Relaxed structures: Ta2WMn

Films of Ta2WMn were cut with (001) or (100) faces. Each has the bulk's composition, and bare surfaces. Indices refer to the conventional cell of the ordered crystal (Pmma). On the cubic axes of the simpler crystal in which Mn and W aren't told apart, (001) is of the type {110} and (100) is of the type {110}. The in-plane lattice was held at the bulk's, and all atoms relaxed.

Ta2WMn (Pmma), relaxed in r2SCAN+rVV10:
{"group": "Pmma", "cell": {"a": 4.455, "b": 3.131, "c": 8.849}, "sites": [["Mn", "2f", 0.25, 0.5, 0.12], ["Ta", "2e", 0.25, 0, 0.366], ["Ta", "2e", 0.25, 0, 0.8852], ["W", "2f", 0.25, 0.5, 0.6291]]}

The (001) surface of Ta2WMn (Pmma), 8.8 Å film, relaxed in r2SCAN:
8
Lattice="4.4668 0 0 0 3.1393 0 0 0 19.5225" pbc="T T F"
W 1.117 1.57 6.511
Ta 3.35 0 6.599
Ta 1.117 0 8.722
Mn 3.35 1.57 8.694
Ta 3.35 0 10.8
Mn 1.117 1.57 10.828
Ta 1.117 0 12.923
W 3.35 1.57 13.011

The (001) surface of Ta2WMn (Pmma), 8.8 Å film, relaxed in PBEsol:
8
Lattice="4.4504 0 0 0 3.1227 0 0 0 19.5225" pbc="T T F"
W 1.113 1.561 6.546
Ta 3.338 0 6.623
Ta 1.113 0 8.735
Mn 3.338 1.561 8.7
Ta 3.338 0 10.787
Mn 1.113 1.561 10.822
Ta 1.113 0 12.9
W 3.338 1.561 12.977

The (001) surface of Ta2WMn (Pmma), 8.8 Å film, relaxed in r2SCAN+rVV10:
8
Lattice="4.455 0 0 0 3.1309 0 0 0 19.5225" pbc="T T F"
W 1.114 1.565 6.516
Ta 3.341 0 6.604
Ta 1.114 0 8.726
Mn 3.341 1.565 8.697
Ta 3.341 0 10.797
Mn 1.114 1.565 10.826
Ta 1.114 0 12.919
W 3.341 1.565 13.007

The (100) surface of Ta2WMn (Pmma), 8.9 Å film, relaxed in r2SCAN:
16
Lattice="3.1393 0 0 0 8.8738 0 0 0 19.6704" pbc="T T F"
W 1.57 3.297 6.472
Ta 0 5.642 6.517
Ta 0 1.015 6.567
Mn 1.57 7.817 6.734
Mn 1.57 1.092 8.719
Ta 0 3.259 8.692
W 1.57 5.56 8.716
Ta 0 7.838 8.735
Ta 0 1.036 10.936
W 1.57 3.314 10.954
Ta 0 5.615 10.979
Mn 1.57 7.782 10.951
Mn 1.57 1.057 12.936
Ta 0 7.859 13.104
Ta 0 3.232 13.153
W 1.57 5.577 13.198

The (100) surface of Ta2WMn (Pmma), 8.9 Å film, relaxed in PBEsol:
16
Lattice="3.1227 0 0 0 8.7996 0 0 0 19.6704" pbc="T T F"
W 1.561 3.275 6.496
Ta 0 5.604 6.52
Ta 0 0.999 6.571
Mn 1.561 7.745 6.76
Mn 1.561 1.085 8.723
Ta 0 3.235 8.691
W 1.561 5.514 8.724
Ta 0 7.769 8.745
Ta 0 1.03 10.925
W 1.561 3.285 10.946
Mn 1.561 7.715 10.948
Ta 0 5.564 10.979
Mn 1.561 1.055 12.91
Ta 0 7.8 13.099
Ta 0 3.196 13.151
W 1.561 5.525 13.174

The (100) surface of Ta2WMn (Pmma), 8.9 Å film, relaxed in r2SCAN+rVV10:
16
Lattice="3.1309 0 0 0 8.8486 0 0 0 19.6704" pbc="T T F"
W 1.565 3.289 6.476
Ta 0 5.629 6.518
Ta 0 1.01 6.57
Mn 1.565 7.792 6.739
Mn 1.565 1.089 8.722
Ta 0 3.25 8.693
W 1.565 5.543 8.72
Ta 0 7.815 8.739
Ta 0 1.034 10.931
Mn 1.565 7.76 10.949
W 1.565 3.305 10.951
Ta 0 5.598 10.977
Mn 1.565 1.056 12.932
Ta 0 7.839 13.101
Ta 0 3.219 13.152
W 1.565 5.56 13.194
